Relaxed structures: InS

Biaxial strain was applied to InS in the (0001) plane. Positive strain is tensile. The atoms and the rest of the lattice relaxed, so that the only stress is the imposed one.

InS (P-6m2), -1.5% biaxial strain in the (0001) plane, relaxed in PBE+D3(BJ) (GPAW):
{"group": "P-6m2", "cell": {"a": 3.813, "c": 16.18}, "sites": [["In", "2g", 0, 0, 0.414], ["In", "2h", "1/3", "2/3", 0.086], ["S", "2h", "1/3", "2/3", 0.3388], ["S", "2i", "2/3", "1/3", 0.1612]]}

InS (P-6m2), +1.5% biaxial strain in the (0001) plane, relaxed in PBE+D3(BJ) (GPAW):
{"group": "P-6m2", "cell": {"a": 3.929, "c": 15.813}, "sites": [["In", "2g", 0, 0, 0.4118], ["In", "2h", "1/3", "2/3", 0.0882], ["S", "2h", "1/3", "2/3", 0.3392], ["S", "2i", "2/3", "1/3", 0.1608]]}

InS (P-6m2), +3% biaxial strain in the (0001) plane, relaxed in PBE+D3(BJ) (GPAW):
{"group": "P-6m2", "cell": {"a": 3.987, "c": 15.61}, "sites": [["In", "2g", 0, 0, 0.4106], ["In", "2h", "1/3", "2/3", 0.0895], ["S", "2h", "1/3", "2/3", 0.3393], ["S", "2i", "2/3", "1/3", 0.1606]]}

InS (P-6m2), +3% biaxial strain in the (0001) plane, other dimensions held, relaxed in PBE+D3(BJ) (GPAW):
{"group": "P-6m2", "cell": {"a": 3.987, "c": 16.002}, "sites": [["In", "2g", 0, 0, 0.4124], ["In", "2h", "1/3", "2/3", 0.0876], ["S", "2h", "1/3", "2/3", 0.3423], ["S", "2i", "2/3", "1/3", 0.1577]]}
